Relaxed structures: TiTaSi2

One point defect at a time was put into TiTaSi2: Si vacancy; Ti-on-Ta antisite; H interstitial. The perfect cell has 28 atoms. Its lattice was held, and the atoms relaxed.

A neutral Ti-on-Ta antisite in TiTaSi2 (R-3m), 28-atom cell, relaxed in PBE (VASP):
{"group": "R-3", "cell": {"a": 9.547, "c": 17.841}, "sites": [["Si", "6c", 0, 0, 0.248], ["Si", "18f", 0.0469, 0.8112, 0.9156], ["Si", "18f", 0.0474, 0.8095, 0.4185], ["Ta", "18f", 0.0474, 0.8096, 0.6669], ["Ti", "3a", 0, 0, 0], ["Ti", "3b", 0, 0, 0.5], ["Ti", "18f", 0.0478, 0.8093, 0.167]]}

A neutral H interstitial in TiTaSi2 (R-3m), 28-atom cell, relaxed in PBE (VASP):
{"group": "R3", "cell": {"a": 9.547, "c": 17.841}, "sites": [["H", "3a", 0, 0, 0.1599], ["Si", "3a", 0, 0, 0.2579], ["Si", "3a", 0, 0, 0.7462], ["Si", "9b", 0.0464, 0.8089, 0.4136], ["Si", "9b", 0.0472, 0.8086, 0.9167], ["Si", "9b", 0.1423, 0.43, 0.2503], ["Si", "9b", 0.1449, 0.4281, 0.7462], ["Ta", "3a", 0, 0, 0.4986], ["Ta", "9b", 0.0496, 0.8123, 0.1665], ["Ta", "9b", 0.1432, 0.4293, 0.498], ["Ti", "3a", 0, 0, 0.9963], ["Ti", "9b", 0.046, 0.809, 0.6649], ["Ti", "9b", 0.1399, 0.4253, 0.9989]]}
